Relaxed structures: Ba3Ti2O7

Biaxial strain was applied to Ba3Ti2O7 in the (001) plane. Positive strain is tensile. Indices refer to the conventional cell of the ordered crystal (Fmm2). On the tetragonal axes of the simpler crystal in which Ti and Ba aren't told apart, (001) is of the type {110}. The atoms and the rest of the lattice relaxed, so that the only stress is the imposed one.

Ba3Ti2O7 (Fmm2), relaxed in PBEsol (VASP):
{"group": "Fmm2", "cell": {"a": 5.642, "b": 21.11, "c": 5.649}, "sites": [["Ba", "4a", 0, 0, 0.256], ["Ba", "8c", 0, 0.1835, 0.2549], ["O", "4a", 0, 0, 0.7454], ["O", "8c", 0, 0.1871, 0.7457], ["O", "16e", 0.2475, 0.0947, 0.9954], ["Ti", "8c", 0, 0.0953, 0.7636]]}

Ba3Ti2O7 (Fmm2), -1% biaxial strain in the (001) plane, relaxed in PBEsol (VASP):
{"group": "Fmm2", "cell": {"a": 5.59, "b": 20.874, "c": 5.683}, "sites": [["Ba", "4a", 0, 0, 0.2562], ["Ba", "8c", 0, 0.184, 0.255], ["O", "4a", 0, 0, 0.7446], ["O", "8c", 0, 0.188, 0.745], ["O", "16e", 0.2476, 0.0949, 0.9957], ["Ti", "8c", 0, 0.0956, 0.764]]}

Ba3Ti2O7 (Fmm2), +1% biaxial strain in the (001) plane, relaxed in PBEsol (VASP):
{"group": "Fmm2", "cell": {"a": 5.703, "b": 21.296, "c": 5.624}, "sites": [["Ba", "4a", 0, 0, 0.7437], ["Ba", "8c", 0, 0.1829, 0.7446], ["O", "4a", 0, 0, 0.2547], ["O", "8c", 0, 0.1862, 0.2545], ["O", "16e", 0.2469, 0.0944, 0.0054], ["Ti", "8c", 0, 0.095, 0.2352]]}

Ba3Ti2O7 (Fmm2), +2% biaxial strain in the (001) plane, relaxed in PBEsol (VASP):
{"group": "Fmm2", "cell": {"a": 5.759, "b": 21.506, "c": 5.6}, "sites": [["Ba", "4a", 0, 0, 0.7433], ["Ba", "8c", 0, 0.1821, 0.7442], ["O", "4a", 0, 0, 0.2548], ["O", "8c", 0, 0.1851, 0.2547], ["O", "16e", 0.2462, 0.0941, 0.0061], ["Ti", "8c", 0, 0.0947, 0.2342]]}

Ba3Ti2O7 (Fmm2), +2% biaxial strain in the (001) plane, other dimensions held, relaxed in PBEsol (VASP):
{"group": "Fmm2", "cell": {"a": 5.759, "b": 21.506, "c": 5.655}, "sites": [["Ba", "4a", 0, 0, 0.7418], ["Ba", "8c", 0, 0.1818, 0.7428], ["O", "4a", 0, 0, 0.2563], ["O", "8c", 0, 0.1849, 0.2563], ["O", "16e", 0.2453, 0.094, 0.0074], ["Ti", "8c", 0, 0.0946, 0.2314]]}
